Relaxed structures: WPtSe2Te2

In WPtSe2Te2, every W atom was replaced by V or Nb. Each began in the structure of WPtSe2Te2, and the atoms and the lattice relaxed within its symmetry.

VPtSe2Te2 (P2/m), held on the lattice of WPtSe2Te2, spin-polarized, relaxed in rev-vdW-DF2 (VASP):
{"group": "P2/m", "cell": {"a": 5.874, "b": 3.567, "c": 6.945, "beta": 90.68}, "sites": [["Pt", "1f", 0, 0.5, 0.5], ["Se", "2n", 0.2207, 0.5, 0.1816], ["Te", "2m", 0.275, 0, 0.6825], ["V", "1a", 0, 0, 0]]}
